Relaxed structures: TiTaWN3

One point defect at a time was put into TiTaWN3: N vacancy (next to 3 Ta and 3 W); W-on-Ti antisite. The perfect cell has 24 atoms. Its lattice was held, and the atoms relaxed.

TiTaWN3 (P3m1), relaxed in r2SCAN (VASP):
{"group": "P3m1", "cell": {"a": 2.894, "c": 8.495}, "sites": [["N", "1b", "1/3", "2/3", 0.332], ["N", "1b", "1/3", "2/3", 0.6736], ["N", "1b", "1/3", "2/3", 0.9948], ["Ta", "1a", 0, 0, 0.4961], ["Ti", "1a", 0, 0, 0.1667], ["W", "1a", 0, 0, 0.8368]]}

TiTaWN3 (P3m1), relaxed in PBEsol (Quantum ESPRESSO):
{"group": "P3m1", "cell": {"a": 2.876, "c": 8.424}, "sites": [["N", "1c", "2/3", "1/3", 0.3309], ["N", "1c", "2/3", "1/3", 0.6727], ["N", "1c", "2/3", "1/3", 0.9968], ["Ta", "1a", 0, 0, 0.4961], ["Ti", "1a", 0, 0, 0.1663], ["W", "1a", 0, 0, 0.8372]]}

A neutral N vacancy (next to 3 Ta and 3 W) in TiTaWN3 (P3m1), 24-atom cell, relaxed in r2SCAN (VASP):
{"group": "P3m1", "cell": {"a": 5.788, "c": 8.495}, "sites": [["N", "1a", 0, 0, 0.0064], ["N", "1a", 0, 0, 0.6726], ["N", "3d", 0.0003, 0.5002, 0.6691], ["N", "3d", 0.0007, 0.5003, 0.3252], ["N", "3d", 0.5012, 0.0025, 0.0028], ["Ta", "1c", "2/3", "1/3", 0.5016], ["Ta", "3d", 0.1651, 0.3301, 0.5044], ["Ti", "1c", "2/3", "1/3", 0.8317], ["Ti", "3d", 0.1664, 0.3329, 0.8348], ["W", "1c", "2/3", "1/3", 0.1619], ["W", "3d", 0.166, 0.332, 0.1634]]}

A neutral N vacancy (next to 3 Ta and 3 W) in TiTaWN3 (P3m1), 24-atom cell, relaxed in PBEsol (Quantum ESPRESSO):
{"group": "P3m1", "cell": {"a": 5.753, "c": 8.424}, "sites": [["N", "1a", 0, 0, 0.0058], ["N", "1a", 0, 0, 0.6727], ["N", "3d", 0.0004, 0.5002, 0.3258], ["N", "3d", 0.0006, 0.5003, 0.6702], ["N", "3d", 0.5011, 0.0022, 0.0014], ["Ta", "1c", "2/3", "1/3", 0.5017], ["Ta", "3d", 0.1652, 0.3304, 0.5043], ["Ti", "1c", "2/3", "1/3", 0.832], ["Ti", "3d", 0.1664, 0.3328, 0.8348], ["W", "1c", "2/3", "1/3", 0.1616], ["W", "3d", 0.1661, 0.3323, 0.1632]]}

A neutral W-on-Ti antisite in TiTaWN3 (P3m1), 24-atom cell, relaxed in r2SCAN (VASP):
{"group": "P3m1", "cell": {"a": 5.788, "c": 8.495}, "sites": [["N", "1c", "2/3", "1/3", 0.0051], ["N", "1c", "2/3", "1/3", 0.3292], ["N", "1c", "2/3", "1/3", 0.6672], ["N", "3d", 0.1661, 0.3322, 0.0013], ["N", "3d", 0.1668, 0.3337, 0.67], ["N", "3d", 0.1672, 0.3343, 0.3282], ["Ta", "1b", "1/3", "2/3", 0.5017], ["Ta", "3d", 0.3347, 0.1674, 0.503], ["Ti", "3d", 0.3333, 0.1666, 0.8337], ["W", "1b", "1/3", "2/3", 0.1644], ["W", "1b", "1/3", "2/3", 0.8348], ["W", "3d", 0.3332, 0.1666, 0.163]]}

A neutral W-on-Ti antisite in TiTaWN3 (P3m1), 24-atom cell, relaxed in PBEsol (Quantum ESPRESSO):
{"group": "P3m1", "cell": {"a": 5.753, "c": 8.424}, "sites": [["N", "1b", "1/3", "2/3", 0.0035], ["N", "1b", "1/3", "2/3", 0.3296], ["N", "1b", "1/3", "2/3", 0.6682], ["N", "3d", 0.3326, 0.1663, 0.3285], ["N", "3d", 0.3331, 0.1665, 0.6708], ["N", "3d", 0.3349, 0.1674, 0.0001], ["Ta", "1a", 0, 0, 0.5015], ["Ta", "3d", 0.0013, 0.5006, 0.5031], ["Ti", "3d", 0.0005, 0.5003, 0.834], ["W", "1a", 0, 0, 0.1645], ["W", "1a", 0, 0, 0.8349], ["W", "3d", 0.0003, 0.5001, 0.1628]]}
